Relaxed structures: InAlN2

Superlattices of InAlN2 and InGaN2 were built with (100) interfaces. Each has n planes of Al and then n of Ga, and n was varied. Indices refer to the conventional cell of the ordered crystal (Cm). Each stands free: its atoms and lattice relaxed, so the two kinds of layer share one in-plane lattice. The two pure crystals are given unstrained, in the same structure.

InAlN2 (Cm), relaxed in PBE+D3 (SIESTA):
{"group": "Cm", "cell": {"a": 12.226, "b": 3.331, "c": 5.816, "beta": 117.65}, "sites": [["Al", "2a", 0.0055, 0.5, 0.8409], ["Al", "2a", 0.2447, 0, 0.9086], ["In", "2a", 0.2553, 0.5, 0.4281], ["In", "2a", 0.4927, 0.5, 0.3238], ["N", "2a", 0.0594, 0.5, 0.2004], ["N", "2a", 0.0631, 0, 0.7489], ["N", "2a", 0.2927, 0.5, 0.0969], ["N", "2a", 0.3266, 0, 0.6925]]}

In2AlGaN4 (Cm), 1 + 1 superlattice, relaxed in PBEsol (Quantum ESPRESSO):
{"group": "Cm", "cell": {"a": 12.245, "b": 3.327, "c": 5.81, "beta": 117.83}, "sites": [["Al", "2a", 0.0041, 0.5, 0.8411], ["Ga", "2a", 0.2441, 0, 0.9075], ["In", "2a", 0.255, 0.5, 0.4264], ["In", "2a", 0.4948, 0.5, 0.3252], ["N", "2a", 0.0584, 0, 0.7449], ["N", "2a", 0.06, 0.5, 0.2021], ["N", "2a", 0.2975, 0.5, 0.1087], ["N", "2a", 0.3261, 0, 0.6841]]}

In2AlGaN4 (Cm), 1 + 1 superlattice, relaxed in PBE+D3 (SIESTA):
{"group": "Cm", "cell": {"a": 12.372, "b": 3.358, "c": 5.865, "beta": 117.84}, "sites": [["Al", "2a", 0.4959, 0, 0.1588], ["Ga", "2a", 0.2563, 0.5, 0.093], ["In", "2a", 0.0053, 0, 0.6754], ["In", "2a", 0.2447, 0, 0.5729], ["N", "2a", 0.1729, 0.5, 0.3144], ["N", "2a", 0.2028, 0, 0.8919], ["N", "2a", 0.44, 0, 0.7993], ["N", "2a", 0.4422, 0.5, 0.2543]]}

In2AlGaN4 (Pm), 2 + 2 superlattice, relaxed in PBEsol (Quantum ESPRESSO):
{"group": "Pm", "cell": {"a": 5.808, "b": 3.328, "c": 10.831, "beta": 90.56}, "sites": [["Al", "1b", 0.1625, 0.5, 0.0023], ["Al", "1b", 0.8362, 0.5, 0.7469], ["Ga", "1a", 0.3358, 0, 0.2431], ["Ga", "1a", 0.6645, 0, 0.5063], ["In", "1a", 0.3288, 0, 0.7562], ["In", "1a", 0.6694, 0, 0.9931], ["In", "1b", 0.1679, 0.5, 0.4947], ["In", "1b", 0.8293, 0.5, 0.2531], ["N", "1a", 0.3133, 0, 0.0571], ["N", "1a", 0.3517, 0, 0.5614], ["N", "1a", 0.6429, 0, 0.3226], ["N", "1a", 0.6943, 0, 0.7951], ["N", "1b", 0.1361, 0.5, 0.8248], ["N", "1b", 0.1888, 0.5, 0.2974], ["N", "1b", 0.8208, 0.5, 0.5672], ["N", "1b", 0.8578, 0.5, 0.0584]]}

In2AlGaN4 (Pm), 2 + 2 superlattice, relaxed in PBE+D3 (SIESTA):
{"group": "Pm", "cell": {"a": 5.863, "b": 3.359, "c": 10.946, "beta": 90.56}, "sites": [["Al", "1b", 0.1622, 0.5, 0.002], ["Al", "1b", 0.8363, 0.5, 0.7472], ["Ga", "1a", 0.3358, 0, 0.2425], ["Ga", "1a", 0.6653, 0, 0.5071], ["In", "1a", 0.3278, 0, 0.7567], ["In", "1a", 0.6699, 0, 0.9924], ["In", "1b", 0.1683, 0.5, 0.4947], ["In", "1b", 0.829, 0.5, 0.2528], ["N", "1a", 0.3117, 0, 0.0561], ["N", "1a", 0.352, 0, 0.5618], ["N", "1a", 0.6426, 0, 0.3232], ["N", "1a", 0.6956, 0, 0.7942], ["N", "1b", 0.1341, 0.5, 0.8257], ["N", "1b", 0.189, 0.5, 0.2971], ["N", "1b", 0.8215, 0.5, 0.5685], ["N", "1b", 0.859, 0.5, 0.058]]}

InGaN2 (Cm), relaxed in PBEsol (Quantum ESPRESSO):
{"group": "Cm", "cell": {"a": 12.34, "b": 3.349, "c": 5.843, "beta": 117.81}, "sites": [["Ga", "2a", 0.0037, 0.5, 0.841], ["Ga", "2a", 0.2452, 0, 0.9091], ["In", "2a", 0.2542, 0.5, 0.4241], ["In", "2a", 0.4944, 0.5, 0.3258], ["N", "2a", 0.0603, 0.5, 0.2088], ["N", "2a", 0.0618, 0, 0.7427], ["N", "2a", 0.2983, 0.5, 0.1097], ["N", "2a", 0.3221, 0, 0.6789]]}

InGaN2 (Cm), relaxed in PBE+D3 (SIESTA):
{"group": "Cm", "cell": {"a": 12.492, "b": 3.391, "c": 5.913, "beta": 117.81}, "sites": [["Ga", "2a", 0.0038, 0.5, 0.8411], ["Ga", "2a", 0.245, 0, 0.909], ["In", "2a", 0.2543, 0.5, 0.4246], ["In", "2a", 0.4943, 0.5, 0.3251], ["N", "2a", 0.0603, 0.5, 0.2087], ["N", "2a", 0.0618, 0, 0.7425], ["N", "2a", 0.2981, 0.5, 0.1095], ["N", "2a", 0.3223, 0, 0.6795]]}
